Computed properties of SrCaMoAgO6 (Cm)

This crystal was modelled from Ba2MoAgO6 (C2/m) by replacing Ba by Ca, then replacing 50% of the Ca by Sr in an ordered pattern.

How was it computed?
VASP relaxed the cell in r2SCAN, with PBE PAW potentials (O, Ca_sv, Sr_sv, Mo_sv, Ag), a 520 eV cutoff, Gaussian smearing of 0.1 eV. A copy was also relaxed with the machine-learned potential PET-OMat-S.

Computing times, on virtual CPUs of a shared Intel Xeon server
Method | k-points | One run
r2SCAN (VASP) | 7×7×7 | not given
r2SCAN (GPAW) | 7×7×7 | 10 min on 8 CPUs
rMS-RPBEl (VASP) | 7×7×7 | not given
PET-OMat-S | n/a | under 1 s on 1 CPU
One run is the wall time to compute the 10-atom cell from scratch, at fixed geometry with those k-points, plus any analysis of its bands, orbitals and charges, which differs between methods.

The density of states is a broadened average over interpolated bands, and can be 20% or more from the value at the Fermi level itself.

Where are the atoms?
The crystal is monoclinic (Cm). Its primitive cell in extended XYZ format, in Å:
10
Lattice="5.0393 -2.764 0.4096 5.0393 2.764 0.4096 -3.1464 0 4.5468" pbc="T T T"
O 2.352 0 1.179
O 4.423 0 4.315
O 4.693 -1.306 1.926
O 2.304 1.393 3.36
O 2.304 -1.393 3.36
O 4.693 1.306 1.926
Mo 3.488 0 2.672
Ag -3.11 0 4.533
Sr 0.179 0 3.508
Ca 6.723 0 1.914

What does the calculation predict?
Formation energy (eV/atom): r2SCAN gives −2.261
Volume per atom (Å³): r2SCAN gives 13.38, PET-OMat-S gives 13.89
Density of states within 0.4 eV of E_F (states/eV per atom): r2SCAN gives 0.23

It has no band gap in r2SCAN, and the states at the Fermi level are mainly O p and Ag d. The hybrid HSE06 in the program VASP has no result, as it failed a test of convergence.

What is known of its stability?
At 0 K, PET-OMat-S finds it unstable, with imaginary vibration at the zone centre (down to 93i cm⁻¹).